Monoclinic AlB7N6P2 from first principles

The starting structure is that of BN (Fmm2), with 1/8 of the B replaced by Al and 1/4 of the N replaced by P in one ordered arrangement.

Method
Structure relaxed by PBE+D3(BJ) in the program VASP.

Computing times, on virtual CPUs of a shared server
Method | k-points | One run
PBE+D3(BJ) (VASP) | 8×13×2 | 3.5 min on 4 CPUs
One run is the wall time to compute the 16-atom cell from scratch, at fixed geometry with those k-points, plus any analysis of its bands, orbitals and charges, which differs between methods.

A machine-learned potential finds that this structure, once disturbed, distorts and gains at least 132 meV per atom. The density of states is a broadened average over interpolated bands, and can be 20% or more from the value at the Fermi level itself. The formation energy's elemental references include orthorhombic P. The k-mesh alone can make changes of about 3% in the density of states, so its trend here is hardly resolved.

Structure
Monoclinic, Pm (No. 6), with a = 4.332 Å, b = 2.565 Å, c = 16.950 Å, β = 94.4°
B 1b (0.263, 1/2, 0.1471), 1b (0.709, 1/2, 0.5620), 1a (0.172, 0, 0.5561), 1b (0.161, 1/2, 0.7612), 1a (0.661, 0, 0.7615), 1b (0.568, 1/2, 0.9561), 1a (0.068, 0, 0.9559)
N 1a (0.262, 0, 0.1445), 1a (0.863, 0, 0.5774), 1b (0.826, 1/2, 0.7614), 1a (0.326, 0, 0.7607), 1b (0.233, 1/2, 0.9553), 1a (0.733, 0, 0.9561)
Al 1a (0.326, 0, 0.3471)
P 1b (0.812, 1/2, 0.3080), 1b (0.353, 1/2, 0.4896)

Properties
Property | PBE+D3(BJ)
Formation energy (eV/atom) | −0.638
Volume per atom (Å³) | 11.73
Density of states within 0.4 eV of E_F (states/eV per atom) | 0.12

It has no band gap in PBE+D3(BJ).